Relaxed structures: SrCuAs

In SrCuAs, every Cu atom was replaced by Li or Au. Each began in the structure of SrCuAs, and the atoms and the lattice relaxed within its symmetry.

SrCuAs (P63/mmc), relaxed in PBEsol+D3(BJ) (VASP):
{"group": "P6_3/mmc", "cell": {"a": 4.17, "c": 8.253}, "sites": [["As", "2d", "1/3", "2/3", 0.75], ["Cu", "2c", "1/3", "2/3", 0.25], ["Sr", "2a", 0, 0, 0]]}

SrCuAs (P63/mmc), relaxed in HISS (our DFT code):
{"group": "P6_3/mmc", "cell": {"a": 4.275, "c": 8.494}, "sites": [["As", "2d", "1/3", "2/3", 0.75], ["Cu", "2c", "1/3", "2/3", 0.25], ["Sr", "2a", 0, 0, 0]]}

SrCuAs (P63/mmc), relaxed in optB88-vdW (CP2K):
{"group": "P6_3/mmc", "cell": {"a": 4.312, "c": 8.557}, "sites": [["As", "2d", "1/3", "2/3", 0.75], ["Cu", "2c", "1/3", "2/3", 0.25], ["Sr", "2a", 0, 0, 0]]}

SrLiAs (P63/mmc), relaxed in PBEsol+D3(BJ) (VASP):
{"group": "P6_3/mmc", "cell": {"a": 4.407, "c": 7.832}, "sites": [["As", "2d", "1/3", "2/3", 0.75], ["Li", "2c", "1/3", "2/3", 0.25], ["Sr", "2a", 0, 0, 0]]}

SrLiAs (P63/mmc), relaxed in r2SCAN+rVV10 (VASP):
{"group": "P6_3/mmc", "cell": {"a": 4.479, "c": 8.138}, "sites": [["As", "2d", "1/3", "2/3", 0.75], ["Li", "2c", "1/3", "2/3", 0.25], ["Sr", "2a", 0, 0, 0]]}

SrLiAs (P63/mmc), relaxed in HISS (our DFT code):
{"group": "P6_3/mmc", "cell": {"a": 4.475, "c": 8.166}, "sites": [["As", "2d", "1/3", "2/3", 0.75], ["Li", "2c", "1/3", "2/3", 0.25], ["Sr", "2a", 0, 0, 0]]}

SrLiAs (P63/mmc), relaxed in optB88-vdW (CP2K):
{"group": "P6_3/mmc", "cell": {"a": 4.502, "c": 8.212}, "sites": [["As", "2d", "1/3", "2/3", 0.75], ["Li", "2c", "1/3", "2/3", 0.25], ["Sr", "2a", 0, 0, 0]]}

SrAuAs (P63/mmc), relaxed in HSE06 (our DFT code):
{"group": "P6_3/mmc", "cell": {"a": 4.49, "c": 8.547}, "sites": [["As", "2d", "1/3", "2/3", 0.75], ["Au", "2c", "1/3", "2/3", 0.25], ["Sr", "2a", 0, 0, 0]]}

SrAuAs (P63/mmc), relaxed in HISS (our DFT code):
{"group": "P6_3/mmc", "cell": {"a": 4.473, "c": 8.53}, "sites": [["As", "2d", "1/3", "2/3", 0.75], ["Au", "2c", "1/3", "2/3", 0.25], ["Sr", "2a", 0, 0, 0]]}

SrAuAs (P63/mmc), relaxed in optB88-vdW (CP2K):
{"group": "P6_3/mmc", "cell": {"a": 4.545, "c": 8.515}, "sites": [["As", "2d", "1/3", "2/3", 0.75], ["Au", "2c", "1/3", "2/3", 0.25], ["Sr", "2a", 0, 0, 0]]}
